Monoclinic Mg2RuIrZn2 from first principles

This crystal was built from MgIrZn (Amm2) by making a 2 + 2 superlattice of Ir and Ru (100) planes (on the ordered crystal's own axes).

How was it computed?
We optimised the atoms and lattice with plane-wave PBEsol in VASP, keeping the symmetry. We then ran r2SCAN (VASP) on the result. For comparison we relaxed it with the machine-learned potential PET-OMat-S.

Computing times, on virtual CPUs of a shared Intel Xeon server
Method | k-points | One run
PBEsol (VASP) | 10×10×4 | not given
r2SCAN (VASP) | 10×10×4 | not given
PET-OMat-S | n/a | under 1 s on 1 CPU
PBEsol+DMFT (w2dynamics) | 12×12×4 | 13 min on 16 CPUs
One run is the wall time to compute the 12-atom cell from scratch, at fixed geometry with those k-points, plus any analysis of its bands, orbitals and charges, which differs between methods. DMFT's k-points and times are for primitive cells, which can have fewer atoms, and one run covers its bands and all the iterations of its loop.

The spins were started parallel, and another order may lie lower.

Where are the atoms?
The crystal is monoclinic (Cm). Its primitive cell in POSCAR format:
Mg2RuIrZn2
1.0
2.9841 0 0
-1.492 6.7725 -0.0027
0 -0.0034 8.6305
Mg Zn Ru Ir
4 4 2 2
Direct
0.9988 0.9976 0.9975
0.003 0.006 0.5015
0.7963 0.5926 0.2506
0.7955 0.591 0.75
0.3295 0.6589 0.0018
0.3335 0.6671 0.499
0.1241 0.2482 0.2504
0.1228 0.2456 0.7501
0.6677 0.3354 0.0001
0.4626 0.9252 0.2499
0.6716 0.3432 0.5003
0.4588 0.9177 0.7488

What does the calculation predict?
Property | Method and value
Formation energy (eV/atom) | PBEsol gives −0.113, PET-OMat-S gives −0.146
Spin moment per atom (μB) | PBEsol gives 0.08, r2SCAN gives 0.12
Volume per atom (Å³) | PBEsol gives 14.53, PET-OMat-S gives 15.11
Bulk modulus (GPa) | PET-OMat-S gives 118

It has no band gap in PBEsol, and the states at the Fermi level are mainly Ru d. Dynamical mean-field theory (PBEsol+DMFT in w2dynamics; U = 4.7 eV and J = 0.62 eV on Ru d) describes the paramagnet at 600 K. Such results depend on U and J. The paramagnet is a Fermi liquid. It has a mass enhancement of 1.3 and no large unscreened d moment.

What is known of its stability?
At 0 K, PET-OMat-S finds it unstable, with imaginary vibration in a supercell of 24 atoms (down to 53i cm⁻¹).